Relaxed structures from a DFT study of Mo on Y's site in Y3Al5O12 (Ia-3d)

They can include metastable forms and reference structures, such as a clean host or a free molecule. Learned potentials proposed many of the starting structures, and made any amorphous part.

A periodic cell (Al40MoO96Y23, atomic moments summing to 2.8 μB), relaxed in r2SCAN:
160
Lattice="0 0 -12.0104 0 12.0104 0 12.0104 0 0" pbc="T T T"
Y 2.966 1.476 -11.999
Al 9.004 1.498 -12.006
Al 3.001 4.492 -12.003
Y 9.005 4.504 -12.007
Al 6.003 6.002 -12.009
Y 2.995 7.499 -12.008
Al 2.996 10.504 -12.005
Y 9.018 10.511 -12.007
Al 0.026 12.002 -11.987
Al 5.995 12.006 -12.002
O 0.594 7.778 -11.665
O 5.385 1.779 -11.62
O 6.611 4.211 -11.635
O 11.399 10.215 -11.643
O 1.788 11.643 -11.465
O 7.786 0.366 -11.396
O 4.221 5.624 -11.405
O 10.217 6.373 -11.409
O 9.606 2.633 -10.792
O 2.396 3.364 -10.776
O 8.401 8.645 -10.796
O 3.613 9.37 -10.798
Al 6.011 2.995 -10.503
Y 12.006 2.98 -10.519
Y 5.997 9.008 -10.508
Al 12 8.985 -10.521
O 11.687 0.647 -10.235
O 0.367 5.398 -10.225
O 6.37 6.611 -10.217
O 5.609 11.403 -10.208
O 8.636 4.792 -9.608
O 2.662 7.191 -9.621
O 9.409 10.808 -9.607
O 3.302 1.206 -9.549
O 7.223 2.391 -9.366
O 4.79 3.595 -9.373
O 10.774 8.393 -9.385
O 1.211 9.462 -9.387
Al 10.571 0.015 -9.033
Al 3.013 3.032 -8.998
Al 9.011 3 -9.007
Al 1.502 6.006 -9.016
Y 4.508 6.011 -9.006
Al 7.506 6.008 -9.002
Y 10.509 6.016 -9.014
Al 2.966 9.006 -9.024
Al 9.015 9.014 -9.011
Al 4.462 11.985 -8.994
Y 7.514 12.009 -9.008
Mo 1.569 0.27 -8.705
O 1.196 2.4 -8.598
O 10.791 3.614 -8.642
O 4.781 8.432 -8.635
O 7.226 9.622 -8.639
O 9.404 1.209 -8.403
O 2.627 4.785 -8.397
O 8.632 7.226 -8.395
O 3.264 10.814 -8.394
O 5.611 0.595 -7.793
O 6.375 5.397 -7.788
O 0.373 6.607 -7.797
O 11.75 11.463 -7.817
Y 6.01 3.01 -7.5
Al 11.975 3.026 -7.487
Y 0.034 9.022 -7.541
Al 6.007 9.014 -7.508
O 3.616 2.65 -7.212
O 8.406 3.371 -7.218
O 2.404 8.631 -7.208
O 9.628 9.399 -7.228
O 1.804 0.433 -6.624
O 10.224 5.639 -6.612
O 4.222 6.374 -6.608
O 7.786 11.65 -6.612
O 11.4 1.796 -6.364
O 0.602 4.227 -6.369
O 6.608 7.798 -6.375
O 5.391 10.229 -6.38
Al 6 0 -6.005
Al 11.993 0.01 -5.989
Al 3.045 1.532 -5.979
Y 9.003 1.509 -6.003
Y 3.003 4.515 -5.994
Al 9.007 4.512 -6.005
Al 0.002 6.018 -6.009
Al 6.008 6.008 -6.002
Al 3.01 7.506 -5.998
Y 9.017 7.516 -6.014
Y 2.997 10.496 -6.008
Al 9.002 10.514 -6.013
O 6.601 1.79 -5.637
O 5.402 4.22 -5.629
O 11.413 7.804 -5.65
O 0.614 10.247 -5.645
O 4.214 0.363 -5.392
O 7.794 5.644 -5.401
O 1.792 6.375 -5.396
O 10.224 11.645 -5.423
O 2.402 2.642 -4.781
O 9.61 3.378 -4.79
O 3.614 8.644 -4.789
O 8.401 9.384 -4.797
Al 6.005 3.005 -4.496
Y 12.007 3.015 -4.499
Al 0.002 9.019 -4.517
Y 6.007 9.011 -4.503
O 0.377 0.607 -4.226
O 11.639 5.406 -4.224
O 5.636 6.611 -4.214
O 6.371 11.409 -4.215
O 8.637 1.216 -3.612
O 3.372 4.789 -3.602
O 9.376 7.224 -3.615
O 2.632 10.796 -3.61
O 4.788 2.396 -3.369
O 7.218 3.606 -3.366
O 1.214 8.409 -3.384
O 10.794 9.619 -3.385
Al 7.505 0.004 -3
Y 10.507 0.004 -2.989
Al 3.001 3.004 -2.991
Al 9.004 3.005 -3.002
Y 1.5 6.008 -3
Al 4.504 6.004 -2.998
Y 7.506 6.007 -3.001
Al 10.506 6.008 -3.009
Al 3.002 9.008 -2.999
Al 9.009 9.011 -3.007
Al 1.498 12.006 -2.997
Y 4.502 12.005 -2.986
O 10.793 2.4 -2.638
O 1.21 3.613 -2.637
O 7.221 8.407 -2.634
O 4.791 9.613 -2.632
O 2.631 1.212 -2.4
O 9.375 4.793 -2.4
O 3.37 7.219 -2.4
O 8.64 10.8 -2.398
O 6.376 0.61 -1.781
O 5.636 5.394 -1.785
O 11.64 6.602 -1.795
O 0.354 11.402 -1.798
Y 5.997 2.997 -1.492
Al 12.005 3.009 -1.504
Y 0.003 9.01 -1.508
Al 6.005 9.008 -1.498
O 8.402 2.63 -1.213
O 3.602 3.36 -1.207
O 9.611 8.639 -1.22
O 2.4 9.368 -1.218
O 10.225 0.371 -0.595
O 1.788 5.621 -0.604
O 7.788 6.374 -0.603
O 4.222 11.635 -0.604
O 0.61 1.798 -0.386
O 11.396 4.214 -0.366
O 5.4 7.788 -0.37
O 6.607 10.224 -0.363
Al 12.008 6 -0.004
Al 9.004 7.51 -0.001

A periodic cell (Al20MoO48Y11, charge +3), relaxed in HSE06:
80
Lattice="6.0052 6.0052 -6.0052 6.0052 6.0052 6.0052 6.0052 -6.0052 -6.0052" pbc="T T T"
O 11.896 0.43 -10.118
Al 10.532 0.001 -9.012
Al 9.028 2.998 -8.993
O 13.16 2.157 -8.657
O 9.418 1.202 -8.402
Al 11.987 2.945 -7.502
O 8.42 3.389 -7.193
O 7.776 -0.364 -6.604
O 12.601 4.189 -6.396
O 6.605 -4.233 -6.342
O 11.421 1.759 -6.344
Al 8.997 -1.501 -5.999
Al 12.001 0.013 -5.974
Y 8.992 1.501 -6.004
Al 9.035 4.497 -5.951
Y 14.995 4.505 -6.011
Al 11.993 5.988 -6.004
O 6.596 1.821 -5.617
O 10.229 -0.37 -5.432
O 13.782 6.369 -5.414
O 7.862 5.651 -5.158
O 8.411 -2.67 -4.778
O 14.426 2.609 -4.826
O 9.6 3.338 -4.766
Y 6.024 -2.931 -4.521
Y 12.032 2.998 -4.512
Al 5.982 3.068 -4.513
O 6.359 -0.615 -4.23
O 12.418 0.581 -4.238
O 11.603 5.397 -4.208
O 8.604 1.232 -3.588
O 15.426 4.8 -3.617
O 4.835 2.408 -3.356
O 9.123 7.11 -3.433
O 13.243 8.412 -3.369
O 7.146 3.891 -3.35
Al 8.999 -2.972 -2.987
Y 4.507 -0.006 -3.006
Al 7.48 0.001 -3.005
Y 10.51 -0.004 -3.005
Al 3.024 3.006 -3.023
Al 9.022 2.966 -3.019
Mo 7.507 5.99 -2.993
Al 10.488 6.005 -3.006
Y 13.516 6.005 -3.008
O 4.827 -2.407 -2.652
O 10.793 2.425 -2.639
O 13.245 3.597 -2.644
O 9.142 4.882 -2.575
O 8.606 -1.226 -2.421
O 2.654 1.222 -2.392
O 5.875 5.575 -1.885
O 6.357 0.617 -1.781
O 11.603 6.615 -1.802
Y 6.021 2.926 -1.479
Al 12.025 2.992 -1.507
Y 12.028 9.011 -1.507
O 8.413 2.667 -1.235
O 3.647 3.403 -1.219
O 9.602 8.672 -1.246
O 7.87 6.347 -0.889
O 4.182 -0.352 -0.6
O 10.236 0.367 -0.576
O 11.37 4.217 -0.405
Y 2.984 1.518 -0.076
Al 9.033 7.511 -0.069
Al 9 1.497 -0.013
Al 11.993 6.022 -0.006
Y 8.996 4.478 0.075
O 6.603 4.234 0.333
O 11.419 10.251 0.332
O 5.362 1.787 0.401
O 10.182 6.355 0.59
O 9.653 2.598 1.212
Al 6.015 3.012 1.503
O 8.658 4.78 2.383
O 4.778 3.574 2.632
Al 7.536 6.004 2.998
O 6.41 5.421 4.226
Al 6.013 5.988 5.971

A periodic cell (Al20MoO48Y11, charge +2, net moment 1 μB), relaxed in HSE06:
80
Lattice="6.0052 6.0052 -6.0052 6.0052 6.0052 6.0052 6.0052 -6.0052 -6.0052" pbc="T T T"
O 11.845 0.483 -10.139
Al 10.538 0.005 -9.016
Al 9.03 3.003 -9.003
O 13.189 2.203 -8.647
O 9.411 1.208 -8.409
Al 12.005 2.956 -7.506
O 8.421 3.388 -7.203
O 7.787 -0.361 -6.607
O 6.614 -4.225 -6.356
O 11.419 1.772 -6.352
O 12.609 4.199 -6.393
Al 9.005 -1.498 -6.003
Al 12.027 0.019 -6.001
Y 9.005 1.504 -6.01
Al 9.026 4.501 -5.962
Y 15.01 4.506 -6.011
Al 12.002 5.998 -6.009
O 6.605 1.814 -5.628
O 10.24 -0.366 -5.439
O 13.793 6.372 -5.416
O 7.842 5.643 -5.208
O 8.412 -2.655 -4.785
O 14.426 2.622 -4.819
O 9.612 3.347 -4.778
Y 6.028 -2.961 -4.519
Y 12.026 3.005 -4.512
Al 5.999 3.056 -4.516
O 6.365 -0.612 -4.228
O 12.412 0.589 -4.235
O 11.619 5.404 -4.213
O 8.618 1.231 -3.595
O 15.418 4.803 -3.613
O 9.184 7.133 -3.487
O 4.83 2.412 -3.364
O 7.181 3.812 -3.372
O 13.242 8.415 -3.371
Al 9.001 -2.991 -2.992
Y 4.512 0.003 -3.008
Al 7.491 0.003 -3.009
Y 10.514 0.003 -3.009
Al 3.025 3.007 -3.019
Al 9.003 2.996 -3.024
Mo 7.511 6.006 -3.005
Al 10.492 6.011 -3.01
Y 13.52 6.008 -3.008
O 4.83 -2.407 -2.652
O 10.791 2.435 -2.641
O 13.243 3.602 -2.646
O 9.184 4.887 -2.536
O 8.619 -1.223 -2.42
O 2.656 1.222 -2.393
O 5.841 5.535 -1.886
O 6.365 0.62 -1.789
O 11.619 6.612 -1.804
Y 6.027 2.964 -1.496
Al 12.025 2.998 -1.509
Y 12.026 9.011 -1.506
O 8.413 2.663 -1.232
O 3.644 3.398 -1.219
O 9.613 8.67 -1.239
O 7.844 6.371 -0.812
O 4.19 -0.352 -0.599
O 10.24 0.371 -0.58
O 11.381 4.218 -0.398
Al 9.026 7.516 -0.056
Al 0.019 -0.012 -0.015
Y 2.992 1.516 -0.045
Al 9.006 1.503 -0.014
Y 8.998 4.496 0.036
Al 12.001 6.019 -0.007
O 6.613 4.232 0.338
O 11.417 10.245 0.335
O 5.377 1.793 0.388
O 10.195 6.364 0.588
O 9.649 2.613 1.207
Al 6.019 3.014 1.497
O 8.661 4.788 2.381
O 4.786 3.58 2.63
Al 7.534 6.008 2.997
O 6.407 5.421 4.223

A periodic cell (Al20MoO48Y11, charge +1, net moment 2 μB), relaxed in HSE06:
80
Lattice="6.0052 6.0052 -6.0052 6.0052 6.0052 6.0052 6.0052 -6.0052 -6.0052" pbc="T T T"
O 11.765 0.604 -10.146
Al 10.538 -0.001 -9.012
Al 9.025 2.998 -9.001
O 13.24 2.26 -8.638
O 9.397 1.201 -8.401
Al 12.022 2.955 -7.511
O 8.413 3.38 -7.201
O 7.785 -0.36 -6.608
O 6.615 -4.222 -6.368
O 11.406 1.769 -6.368
O 12.607 4.194 -6.386
Al 8.998 -1.501 -6.008
Y 9.004 1.503 -6.007
Al 8.999 4.505 -5.961
Y 15.008 4.501 -6.01
Al 6.011 6.004 -5.995
Al 11.997 5.994 -6.004
O 6.603 1.81 -5.629
O 10.229 -0.372 -5.433
O 13.791 6.363 -5.408
O 7.781 5.631 -5.266
O 8.402 -2.644 -4.789
O 14.418 2.622 -4.816
O 9.615 3.362 -4.775
Y 6.021 -2.992 -4.513
Al 6.017 3.05 -4.505
Y 12.018 3 -4.51
O 6.362 -0.601 -4.224
O 12.394 0.589 -4.229
O 11.625 5.395 -4.207
O 8.629 1.223 -3.597
O 15.402 4.802 -3.616
O 9.256 7.139 -3.61
O 4.828 2.414 -3.365
O 7.234 3.747 -3.377
O 13.235 8.407 -3.364
Y 4.507 -0.001 -3.005
Al 7.495 -0.001 -3.006
Y 10.509 -0.001 -3.006
Al 3.02 3.005 -3.016
Al 9.005 3.014 -3.007
Mo 7.508 6.002 -3.004
Al 10.483 6.005 -3.006
Y 13.514 6.004 -3.005
Al 9.004 8.994 -3.004
O 4.827 -2.415 -2.646
O 10.793 2.426 -2.635
O 13.235 3.602 -2.647
O 8.629 -1.224 -2.414
O 2.65 1.217 -2.405
O 9.255 4.871 -2.402
O 5.761 5.4 -1.873
O 6.362 0.6 -1.787
O 11.625 6.614 -1.803
Y 6.021 2.989 -1.496
Al 12.024 3.002 -1.506
Y 12.018 9.009 -1.501
O 8.402 2.643 -1.223
O 3.622 3.382 -1.216
O 9.615 8.647 -1.235
O 7.781 6.376 -0.747
O 4.183 -0.36 -0.591
O 10.229 0.37 -0.58
O 11.394 4.214 -0.383
Al 8.998 7.503 -0.05
Y 2.989 1.509 -0.014
Al 8.998 1.499 -0.004
Y 8.995 4.495 0.01
Al 6.011 6.005 -0.015
Al 11.996 6.014 -0.006
O 5.389 1.789 0.378
O 6.614 4.221 0.356
O 11.405 10.24 0.357
O 10.188 6.364 0.585
O 9.627 2.621 1.209
Al 6.018 3.002 1.5
O 8.655 4.786 2.399
O 4.788 3.578 2.63
Al 7.521 6.004 2.999
O 6.388 5.415 4.223

A periodic cell (Al20MoO48Y11, net moment 3 μB), relaxed in HSE06:
80
Lattice="6.0052 6.0052 -6.0052 6.0052 6.0052 6.0052 6.0052 -6.0052 -6.0052" pbc="T T T"
O 11.75 0.666 -10.142
Al 10.562 -0.001 -9.011
Al 9.011 3.007 -9.002
O 13.23 2.597 -8.63
O 9.397 1.2 -8.405
Al 11.994 3.047 -7.498
O 8.398 3.373 -7.198
O 7.792 -0.372 -6.625
O 6.632 -4.217 -6.359
O 11.417 1.789 -6.396
O 12.589 4.237 -6.337
Al 9.018 -1.502 -6.033
Y 9.009 1.492 -6.018
Al 8.996 4.496 -5.964
Y 15.015 4.511 -5.998
Al 6.021 6.003 -5.957
Al 11.994 6.012 -5.993
O 6.584 1.767 -5.679
O 10.249 -0.372 -5.469
O 13.797 6.376 -5.392
O 7.784 5.606 -5.274
O 8.43 -2.617 -4.801
O 14.403 2.631 -4.818
O 9.631 3.346 -4.789
Y 6.026 -2.99 -4.483
Al 5.989 2.957 -4.518
Y 12.01 2.995 -4.506
O 6.363 -0.591 -4.221
O 12.391 0.59 -4.242
O 11.618 5.409 -4.204
O 8.68 1.167 -3.638
O 15.402 4.804 -3.611
O 9.271 7.184 -3.585
O 4.766 2.375 -3.385
O 7.225 3.407 -3.386
O 13.226 8.407 -3.363
Al 8.987 -2.964 -2.993
Y 4.492 -0.001 -3.006
Al 7.509 -0.001 -3.006
Y 10.524 -0.001 -3.006
Al 8.987 2.963 -3.018
Mo 7.583 6.004 -3.006
Al 10.473 6.004 -3.006
Y 13.514 6.004 -3.005
O 4.766 -2.377 -2.626
O 10.8 2.403 -2.631
O 13.226 3.602 -2.648
O 8.68 -1.168 -2.373
O 2.626 1.211 -2.398
O 9.271 4.825 -2.426
O 5.744 5.338 -1.874
O 6.363 0.589 -1.79
O 11.618 6.6 -1.807
Y 6.026 2.989 -1.53
Al 12.022 2.994 -1.498
Y 12.01 9.014 -1.504
O 8.429 2.615 -1.21
O 3.611 3.359 -1.228
O 9.631 8.663 -1.222
O 7.784 6.403 -0.738
O 4.177 -0.356 -0.583
O 10.249 0.37 -0.541
O 11.397 4.211 -0.382
Al 6.021 6.006 -0.054
Y 2.98 1.508 0.008
Al 9.018 1.5 0.022
Y 8.986 4.496 -0.014
Al 11.994 5.996 -0.018
Al 8.996 7.513 -0.048
O 6.632 4.216 0.348
O 5.392 1.793 0.376
O 11.417 10.22 0.385
O 10.182 6.36 0.577
O 9.616 2.645 1.222
Al 6.017 3.01 1.492
O 8.631 4.793 2.393
O 4.795 3.601 2.626
Al 7.505 6.005 3
Al 9.011 9.001 2.99
O 6.386 5.414 4.236

A periodic cell (Al20MoO48Y11, charge -1), relaxed in HSE06:
80
Lattice="6.0052 6.0052 -6.0052 6.0052 6.0052 6.0052 6.0052 -6.0052 -6.0052" pbc="T T T"
O 11.651 0.675 -10.214
Al 10.562 0.004 -9.014
O 13.273 2.413 -8.619
O 9.394 1.209 -8.414
Al 12.036 2.984 -7.51
O 8.42 3.364 -7.214
O 7.804 -0.354 -6.617
O 6.626 -4.214 -6.392
O 11.397 1.789 -6.376
O 12.615 4.21 -6.368
Al 9.012 -1.501 -6.02
Y 9.019 1.503 -6.012
Al 8.999 4.506 -5.986
Y 15.025 4.508 -6.011
Al 6.016 6.012 -5.98
O 6.609 1.805 -5.65
O 10.229 -0.369 -5.416
O 7.761 5.613 -5.411
O 13.81 6.368 -5.404
O 8.406 -2.617 -4.795
O 14.426 2.646 -4.809
O 9.638 3.372 -4.792
Y 6.047 -3.049 -4.492
Al 6.032 3.034 -4.51
Y 12.017 3.007 -4.508
O 6.377 -0.577 -4.221
O 12.378 0.611 -4.219
O 11.642 5.41 -4.213
O 9.383 7.209 -3.679
O 8.659 1.215 -3.616
O 15.398 4.804 -3.609
O 4.823 2.418 -3.374
O 7.271 3.618 -3.402
O 13.231 8.404 -3.367
Al 3.023 -2.999 -3.012
Y 4.511 0.004 -3.008
Al 7.519 0.005 -3.008
Y 10.518 0.004 -3.007
Al 3.024 3.007 -3.004
Al 9.018 3.032 -3.006
Mo 7.516 5.984 -2.99
Al 10.473 6.01 -3.008
Y 13.52 6.009 -3.007
Al 9.013 8.982 -3.011
O 4.819 -2.408 -2.641
O 10.807 2.411 -2.635
O 13.231 3.613 -2.65
O 8.662 -1.201 -2.399
O 2.647 1.218 -2.427
O 9.391 4.801 -2.336
O 6.378 0.585 -1.794
O 5.64 5.336 -1.801
O 11.641 6.61 -1.802
Al 12.023 3.015 -1.503
Y 6.05 3.061 -1.522
Y 12.016 9.012 -1.508
O 8.405 2.622 -1.223
O 3.595 3.356 -1.212
O 9.637 8.646 -1.225
O 4.205 -0.363 -0.596
O 10.23 0.377 -0.597
O 7.759 6.403 -0.617
O 11.435 4.213 -0.355
Y 8.979 4.525 -0.06
Al 6.002 0.008 -0.005
Y 2.978 1.488 0.045
Al 9.014 1.508 0.004
Al 6.013 6.008 -0.032
Al 12.006 6.006 -0.006
Al 8.998 7.512 -0.033
O 5.428 1.801 0.343
O 6.626 4.223 0.379
O 11.398 10.23 0.36
O 10.207 6.376 0.583
O 9.602 2.658 1.199
Al 6.017 2.997 1.493
O 8.652 4.795 2.416
O 4.8 3.598 2.625
Al 7.512 6.009 2.997
O 6.37 5.402 4.204

A periodic cell (Al20MoO48Y11, net moment 1 μB), relaxed in HSE06:
80
Lattice="6.0052 6.0052 -6.0052 6.0052 6.0052 6.0052 6.0052 -6.0052 -6.0052" pbc="T T T"
O 11.711 0.615 -10.174
Al 10.538 -0.001 -9.011
O 13.244 2.326 -8.622
O 9.387 1.205 -8.408
Al 12.023 2.972 -7.506
O 8.412 3.368 -7.209
O 7.793 -0.362 -6.61
O 6.617 -4.224 -6.377
O 11.399 1.779 -6.368
O 12.609 4.202 -6.375
Al 9.003 -1.505 -6.009
Y 9.009 1.499 -6.008
Al 8.998 4.5 -5.978
Y 15.015 4.505 -6.008
Al 6.015 6 -5.986
O 6.604 1.801 -5.641
O 10.228 -0.372 -5.425
O 13.798 6.366 -5.407
O 7.777 5.615 -5.332
O 8.4 -2.635 -4.787
O 14.417 2.635 -4.807
O 9.622 3.362 -4.785
Y 6.031 -3.034 -4.499
Al 6.018 3.032 -4.51
Y 12.012 3.002 -4.505
O 6.367 -0.597 -4.22
O 12.382 0.598 -4.223
O 11.635 5.402 -4.211
O 8.639 1.216 -3.605
O 15.392 4.799 -3.608
O 9.311 7.167 -3.622
O 4.817 2.412 -3.37
O 7.239 3.678 -3.394
O 13.228 8.405 -3.367
Al 3.015 -3.003 -3.007
Y 4.504 -0.001 -3.006
Al 7.503 -0.001 -3.006
Y 10.51 -0.001 -3.006
Al 3.015 3.001 -3.004
Al 9.001 3.024 -3.01
Mo 7.508 6.004 -3.006
Al 10.484 6.004 -3.005
Y 13.513 6.004 -3.005
Al 9.001 8.985 -3.001
O 4.817 -2.414 -2.641
O 10.793 2.419 -2.634
O 13.228 3.604 -2.644
O 8.639 -1.218 -2.406
O 2.644 1.214 -2.409
O 9.31 4.842 -2.389
O 6.367 0.595 -1.791
O 5.705 5.388 -1.843
O 11.634 6.607 -1.8
Y 6.03 3.033 -1.513
Al 12.018 3.003 -1.501
Y 12.012 9.007 -1.506
O 8.399 2.633 -1.224
O 3.607 3.367 -1.21
O 9.622 8.647 -1.226
O 7.777 6.394 -0.68
O 4.194 -0.366 -0.592
O 10.228 0.371 -0.586
O 11.408 4.209 -0.369
Al 5.996 0 -0.004
Y 2.98 1.492 0.028
Al 9.004 1.504 -0.002
Y 8.986 4.512 -0.033
Al 6.015 6.008 -0.025
Al 12.001 6.003 -0.002
Al 8.998 7.509 -0.033
O 5.403 1.794 0.362
O 6.617 4.223 0.365
O 11.399 10.229 0.357
O 10.199 6.369 0.587
O 9.613 2.636 1.204
Al 6.013 3.001 1.495
O 8.649 4.79 2.403
O 4.788 3.585 2.628
Al 7.513 6.004 3
O 6.377 5.405 4.217

A periodic cell (Al20MoO48Y11, charge +3), relaxed in DD-RSH-CAM:
80
Lattice="6.0052 6.0052 -6.0052 6.0052 6.0052 6.0052 6.0052 -6.0052 -6.0052" pbc="T T T"
O 11.911 0.41 -10.112
Al 10.543 0 -9.011
Al 9.028 2.997 -8.993
O 13.15 2.159 -8.661
O 9.422 1.199 -8.419
Al 11.986 2.938 -7.504
O 8.437 3.387 -7.188
O 7.779 -0.359 -6.59
O 12.584 4.182 -6.393
O 6.594 -4.231 -6.34
O 11.437 1.757 -6.34
Al 8.995 -1.502 -6.001
Al 11.994 0.009 -5.971
Y 8.985 1.502 -6.005
Y 14.993 4.504 -6.011
Al 11.993 5.987 -6.004
Al 9.036 4.497 -5.944
O 6.579 1.829 -5.617
O 10.225 -0.369 -5.449
O 13.786 6.364 -5.427
O 7.872 5.654 -5.16
O 8.422 -2.672 -4.781
O 14.443 2.61 -4.834
O 9.585 3.333 -4.763
Y 6.03 -2.92 -4.525
Y 12.037 2.999 -4.509
Al 5.979 3.077 -4.511
O 6.356 -0.599 -4.225
O 12.415 0.562 -4.238
O 11.599 5.413 -4.205
O 8.607 1.232 -3.569
O 15.43 4.804 -3.6
O 4.837 2.427 -3.353
O 9.109 7.103 -3.414
O 13.239 8.426 -3.365
O 7.133 3.898 -3.344
Al 9.002 -2.97 -2.99
Y 4.505 -0.004 -3.004
Al 7.481 0.002 -3.005
Y 10.511 -0.005 -3.003
Al 3.025 3.006 -3.023
Al 9.03 2.964 -3.015
Mo 7.508 5.986 -2.991
Al 10.479 6.004 -3.006
Y 13.513 6.005 -3.007
O 4.829 -2.424 -2.656
O 10.798 2.441 -2.638
O 13.243 3.583 -2.647
O 9.13 4.884 -2.596
O 8.609 -1.224 -2.439
O 2.655 1.219 -2.407
O 5.887 5.595 -1.888
O 6.356 0.602 -1.785
O 11.597 6.599 -1.805
Y 6.024 2.914 -1.477
Al 12.027 2.995 -1.504
Y 12.032 9.01 -1.505
O 8.425 2.669 -1.233
O 3.629 3.4 -1.217
O 9.587 8.676 -1.25
O 7.883 6.343 -0.897
O 4.181 -0.35 -0.583
O 10.233 0.367 -0.558
O 11.387 4.216 -0.401
Y 2.98 1.519 -0.087
Al 9.036 7.51 -0.078
Al 9 1.498 -0.011
Al 11.992 6.022 -0.006
Y 8.992 4.477 0.085
O 6.591 4.231 0.33
O 11.434 10.255 0.328
O 5.38 1.788 0.396
O 10.18 6.352 0.572
O 9.635 2.602 1.211
Al 6.016 3.01 1.501
O 8.66 4.783 2.397
O 4.782 3.556 2.632
Al 7.535 6.004 2.997
O 6.408 5.439 4.224
Al 6.01 5.99 5.968

A periodic cell (Al20MoO48Y11, charge +2, net moment 1 μB), relaxed in DD-RSH-CAM:
80
Lattice="6.0052 6.0052 -6.0052 6.0052 6.0052 6.0052 6.0052 -6.0052 -6.0052" pbc="T T T"
O 11.851 0.461 -10.137
Al 10.542 0.004 -9.016
Al 9.029 3.004 -9.004
O 13.181 2.215 -8.651
O 9.412 1.205 -8.425
Al 12.002 2.953 -7.506
O 8.437 3.385 -7.2
O 7.789 -0.358 -6.593
O 6.603 -4.225 -6.352
O 12.593 4.193 -6.39
O 11.433 1.775 -6.345
Al 9.005 -1.498 -6.003
Al 12.027 0.021 -5.999
Y 9.001 1.503 -6.013
Al 9.028 4.499 -5.958
Y 15.009 4.511 -6.011
Al 12.001 5.998 -6.009
O 6.588 1.819 -5.631
O 10.237 -0.364 -5.456
O 13.795 6.37 -5.429
O 7.849 5.645 -5.22
O 8.423 -2.658 -4.786
O 14.443 2.626 -4.824
O 9.598 3.34 -4.78
Y 6.026 -2.952 -4.524
Y 12.029 3.008 -4.505
Al 5.997 3.06 -4.516
O 6.363 -0.597 -4.224
O 12.41 0.575 -4.233
O 11.619 5.419 -4.211
O 8.623 1.226 -3.581
O 15.417 4.806 -3.598
O 9.182 7.132 -3.466
O 4.831 2.428 -3.363
O 7.175 3.8 -3.368
O 13.24 8.429 -3.371
Al 9.002 -2.988 -2.991
Y 4.509 0.003 -3.007
Al 7.492 0.004 -3.008
Y 10.517 0.001 -3.006
Al 3.024 3.008 -3.018
Al 9.004 2.993 -3.026
Mo 7.514 6.007 -3.007
Al 10.49 6.01 -3.01
Y 13.516 6.008 -3.008
O 4.83 -2.422 -2.654
O 10.794 2.45 -2.641
O 13.241 3.589 -2.646
O 9.18 4.887 -2.556
O 8.621 -1.22 -2.436
O 2.657 1.22 -2.409
O 5.845 5.557 -1.888
O 6.363 0.604 -1.792
O 11.618 6.598 -1.806
Y 6.027 2.954 -1.494
Al 12.026 2.997 -1.507
Y 12.028 9.011 -1.511
O 8.424 2.665 -1.232
O 3.625 3.397 -1.217
O 9.598 8.675 -1.238
O 7.851 6.369 -0.801
O 4.19 -0.353 -0.584
O 10.238 0.371 -0.562
O 11.4 4.217 -0.397
Y 2.993 1.516 -0.055
Al 9.028 7.516 -0.06
Al 0.019 -0.015 -0.017
Al 9.005 1.504 -0.015
Y 8.999 4.493 0.045
Al 12.001 6.018 -0.007
O 6.601 4.232 0.334
O 11.432 10.242 0.329
O 5.395 1.794 0.386
O 10.194 6.363 0.573
O 9.63 2.613 1.206
Al 6.021 3.015 1.495
O 8.662 4.792 2.396
O 4.788 3.562 2.628
Al 7.534 6.009 2.997
O 6.406 5.436 4.221

A periodic cell (Al20MoO48Y11, charge +1, net moment 2 μB), relaxed in DD-RSH-CAM:
80
Lattice="6.0052 6.0052 -6.0052 6.0052 6.0052 6.0052 6.0052 -6.0052 -6.0052" pbc="T T T"
O 11.783 0.586 -10.133
Al 10.541 -0.001 -9.012
Al 9.021 3 -9.001
O 13.231 2.266 -8.645
O 9.397 1.2 -8.417
Al 12.021 2.955 -7.511
O 8.427 3.374 -7.195
O 7.791 -0.356 -6.594
O 6.603 -4.216 -6.364
O 11.426 1.766 -6.368
O 12.595 4.189 -6.381
Al 9.002 -1.5 -6.009
Y 9.006 1.503 -6.005
Al 9 4.504 -5.962
Y 15.014 4.5 -6.012
Al 6.02 6.006 -5.995
Al 11.999 5.995 -6.006
O 6.59 1.815 -5.635
O 10.232 -0.367 -5.453
O 13.796 6.36 -5.423
O 7.789 5.637 -5.271
O 8.414 -2.648 -4.796
O 14.431 2.629 -4.821
O 9.596 3.361 -4.772
Y 6.019 -2.991 -4.513
Al 6.016 3.049 -4.505
Y 12.015 3 -4.506
O 6.359 -0.588 -4.22
O 12.392 0.575 -4.229
O 11.623 5.41 -4.207
O 8.632 1.221 -3.581
O 15.402 4.804 -3.6
O 9.238 7.125 -3.592
O 4.828 2.432 -3.362
O 7.226 3.74 -3.372
O 13.23 8.42 -3.362
Y 4.503 -0.001 -3.006
Al 7.496 -0.001 -3.006
Y 10.514 -0.002 -3.004
Al 3.017 3.004 -3.015
Al 8.998 3.015 -3.004
Mo 7.508 6.001 -3.004
Al 10.481 6.005 -3.005
Y 13.51 6.004 -3.005
Al 8.997 8.993 -3.008
O 4.828 -2.434 -2.649
O 10.789 2.446 -2.637
O 13.231 3.588 -2.648
O 8.631 -1.223 -2.43
O 2.651 1.214 -2.418
O 9.238 4.883 -2.419
O 5.778 5.418 -1.884
O 6.359 0.587 -1.791
O 11.623 6.6 -1.804
Y 6.02 2.989 -1.5
Al 12.019 3.003 -1.505
Y 12.015 9.011 -1.503
O 8.414 2.646 -1.216
O 3.604 3.375 -1.212
O 9.595 8.647 -1.24
O 7.79 6.372 -0.741
O 4.183 -0.359 -0.573
O 10.232 0.366 -0.559
O 11.411 4.212 -0.376
Y 2.991 1.503 -0.016
Al 9.003 1.499 -0.002
Y 8.997 4.499 0.011
Al 6.019 6.002 -0.016
Al 11.999 6.014 -0.005
Al 9 7.505 -0.05
O 5.407 1.792 0.37
O 6.603 4.214 0.352
O 11.426 10.243 0.357
O 10.188 6.362 0.567
O 9.609 2.628 1.207
Al 6.014 3.001 1.5
O 8.657 4.79 2.411
O 4.784 3.558 2.632
Al 7.52 6.004 2.999
O 6.387 5.429 4.223
